Magnetic moments of K2Ni3SiAs4 (C222)

The starting structure is that of Rb2Zn3GeAs4 (C222), with Zn replaced by Ni, Rb replaced by K, and Ge replaced by Si.

VASP relaxed the atoms and the lattice in PBE, with PBE PAW potentials (Si, K_sv, Ni_pv, As), a 520 eV cutoff, Gaussian smearing of 0.1 eV and 5×5×5 k-points along the computed cell's own vectors. The spins are collinear and spin–orbit coupling is left out, so no moment has an orbital part. An atom's moment is the part within a sphere round it, so the atoms' moments needn't add up to the cell's.

Computing times, on virtual CPUs of a shared server
Method | k-points | Work | Runs | Total CPU time
PBE (VASP) | 5×5×5 | 1 cell of 10 atoms, relaxed | 10 | 4.5 h
A total includes any relaxation, mostly from another method's geometry, and further runs for band edges, spin states, other properties or references, whose cells and meshes can differ.

The PBE formation energy is against the pure elements, each relaxed by the same method, and has no fitted corrections. In a test on known compounds, such values lay typically 0.05 eV per atom from measured enthalpies, and over 0.18 in one case of ten. It doesn't show whether the crystal is stable against other compounds.

The crystal is orthorhombic, C222 (No. 21), with a = 5.249 Å, b = 14.897 Å, c = 5.248 Å. These and the sites are of the conventional cell, and the computed one has 10 atoms.

Element | Site | Position | Spin moment in PBE (μB)
Si | 2a | 0, 0, 0 | 0.00
K | 4k | 1/4, 3/4, 0.2458 | 0.00
Ni | 2c | 0, 1/2, 1/2 | 0.00
Ni | 2b | 0, 1/2, 0 | 0.00
Ni | 2d | 0, 0, 1/2 | 0.00
As | 8l | 0.2604, 0.1026, 0.2606 | 0.00

Net spin moment of the 10-atom cell: PBE gives 0.00 μB
Formation energy: PBE gives −0.322 eV/atom
Volume: PBE gives 20.52 Å³ per atom

In PBE the state given has no atom with a moment of 0.1 μB or more, and no gap or one of under 0.1 eV. Its spins started with sizes of 1.5 μB on Ni. The crystal was first relaxed from a start with parallel spins, and two other patterns of signs were then tried at that geometry. Both ended with much the same moments as the first. An order that wasn't tried may lie lower. The relaxation kept the symmetry of the atoms and their starting spins. Any distortions of under 0.02 Å were then averaged out.